SrRh2Sn2 (P4/nmm)

The starting structure is a calculated one from the Open Quantum Materials Database.

Method
Our DFT code relaxed the cell in r2SCAN, with our DFT code's soft PAW datasets, plane waves to 500 eV, Gaussian smearing of 0.1 eV. That geometry also served for the hybrid HSE06 (our DFT code). A copy was also relaxed with PBEsol (our DFT code) and the machine-learned potential PET-OMAD-S.

Computing times, on virtual CPUs of a shared AMD EPYC server
Method | k-points | One run
r2SCAN (our DFT code) | 8×8×3 | 76 s on 1 CPU
r2SCAN (VASP) | 8×8×3 | not given
PBEsol (our DFT code) | 8×8×3 | 50 s on 1 CPU
r2SCAN+SOC (our DFT code) | 8×8×3 | 80 s on 2 CPUs
HSE06 (our DFT code) | 8×8×3 | 85 s on 8 CPUs
PET-OMAD-S | n/a | under 1 s on 1 CPU
One run is the wall time to compute the 10-atom cell from scratch, at fixed geometry with those k-points, plus any analysis of its bands, orbitals and charges, which differs between methods.

HSE06 tends to make a metal's bands too wide and its moments too large, so a GGA is often nearer to measurement. The density of states is a broadened average over interpolated bands, and can be 20% or more from the value at the Fermi level itself.

Properties
Property | r2SCAN | HSE06 | PBEsol | PET-OMAD-S
Formation energy (eV/atom) | −0.681 | n/a | −0.635 | −0.641
Volume per atom (Å³) | 22.17 | n/a | 21.71 | 21.60
Bulk modulus (GPa) | n/a | n/a | 102 | 99
Density of states at E_F (states/eV per atom) | 0.52 | 0.41 | 0.54 | n/a
Shear modulus (GPa) | n/a | n/a | 29 | 30
Debye temperature from elasticity (K) | n/a | n/a | 229 | 229
Highest phonon at Γ (cm⁻¹) | n/a | n/a | 213 | 222

It has no band gap in r2SCAN, and the states at the Fermi level are mainly Sn p and Rh d. It has none in HSE06 either.

Stability
At 0 K, PBEsol finds no imaginary vibration at the zone centre.

Structure
The crystal is tetragonal (P4/nmm). Its primitive cell in POSCAR format:
SrRh2Sn2
1.0
4.5457 0 0
0 4.5457 0
0 0 10.728
Sr Rh Sn
2 4 4
Direct
0.5 0 0.245
0 0.5 0.755
0 0 0
0.5 0.5 0
0.5 0 0.6296
0 0.5 0.3704
0 0 0.5
0.5 0.5 0.5
0.5 0 0.8753
0 0.5 0.1247